Relaxed structures: AuSb2GaTe5

Shear strain was applied to AuSb2GaTe5 between [0001] and [1-100]. The strain is the decrease of the right angle between them, in hundredths of a radian. Only the atoms relaxed in the strained cells.

AuSb2GaTe5 (P-3m1), relaxed in rVV10:
{"group": "P-3m1", "cell": {"a": 4.327, "c": 33.681}, "sites": [["Au", "2d", "1/3", "2/3", 0.5489], ["Ga", "2d", "1/3", "2/3", 0.0502], ["Sb", "2c", 0, 0, 0.1617], ["Sb", "2c", 0, 0, 0.345], ["Te", "1a", 0, 0, 0], ["Te", "1b", 0, 0, 0.5], ["Te", "2d", "1/3", "2/3", 0.2143], ["Te", "2d", "1/3", "2/3", 0.4061], ["Te", "2d", "1/3", "2/3", 0.7067], ["Te", "2d", "1/3", "2/3", 0.8981]]}

AuSb2GaTe5 (P-3m1), +1.5% shear strain between [0001] and [1-100], relaxed in rVV10:
{"group": "C2/m", "cell": {"a": 7.495, "b": 4.327, "c": 33.682, "beta": 90.86}, "sites": [["Au", "4i", 0.1684, 0.5, 0.5489], ["Ga", "4i", 0.167, 0.5, 0.0501], ["Sb", "4i", 0.0005, 0, 0.1617], ["Sb", "4i", 0.0063, 0, 0.655], ["Te", "2a", 0, 0, 0], ["Te", "2c", 0, 0, 0.5], ["Te", "4i", 0.164, 0.5, 0.4061], ["Te", "4i", 0.1672, 0.5, 0.2142], ["Te", "4i", 0.1718, 0.5, 0.8981], ["Te", "4i", 0.1752, 0.5, 0.7067]]}

AuSb2GaTe5 (P-3m1), +3% shear strain between [0001] and [1-100], relaxed in rVV10:
{"group": "C2/m", "cell": {"a": 7.496, "b": 4.327, "c": 33.685, "beta": 91.72}, "sites": [["Au", "4i", 0.1698, 0.5, 0.5488], ["Ga", "4i", 0.1685, 0.5, 0.0501], ["Sb", "4i", 0.0032, 0, 0.1617], ["Sb", "4i", 0.0126, 0, 0.6548], ["Te", "2a", 0, 0, 0], ["Te", "2c", 0, 0, 0.5], ["Te", "4i", 0.1624, 0.5, 0.4061], ["Te", "4i", 0.1708, 0.5, 0.2142], ["Te", "4i", 0.174, 0.5, 0.8981], ["Te", "4i", 0.1829, 0.5, 0.7066]]}

AuSb2GaTe5 (P-3m1), +4.5% shear strain between [0001] and [1-100], relaxed in rVV10:
{"group": "C2/m", "cell": {"a": 7.497, "b": 4.327, "c": 33.69, "beta": 92.58}, "sites": [["Au", "4i", 0.1713, 0.5, 0.5487], ["Ga", "4i", 0.1704, 0.5, 0.0499], ["Sb", "4i", 0.0074, 0, 0.1616], ["Sb", "4i", 0.0197, 0, 0.6546], ["Te", "2a", 0, 0, 0], ["Te", "2c", 0, 0, 0.5], ["Te", "4i", 0.1614, 0.5, 0.4061], ["Te", "4i", 0.1744, 0.5, 0.8982], ["Te", "4i", 0.1763, 0.5, 0.214], ["Te", "4i", 0.1905, 0.5, 0.7063]]}
